Relaxed structures: Co2NiCu

In Co2NiCu, every Ni atom was replaced by Al or Ru. Each began in the structure of Co2NiCu, and the atoms and the lattice relaxed within its symmetry.

Co2RuCu (P-6m2), spin-polarized, relaxed in PBE (VASP):
{"group": "P-6m2", "cell": {"a": 2.599, "c": 8.215}, "sites": [["Co", "2h", "1/3", "2/3", 0.2528], ["Cu", "1a", 0, 0, 0], ["Ru", "1b", 0, 0, 0.5]]}

Co2AlCu (P-6m2), held on the lattice of Co2NiCu, spin-polarized, relaxed in PBE (VASP):
{"group": "P-6m2", "cell": {"a": 2.497, "c": 8.274}, "sites": [["Al", "1b", 0, 0, 0.5], ["Co", "2h", "1/3", "2/3", 0.2563], ["Cu", "1a", 0, 0, 0]]}
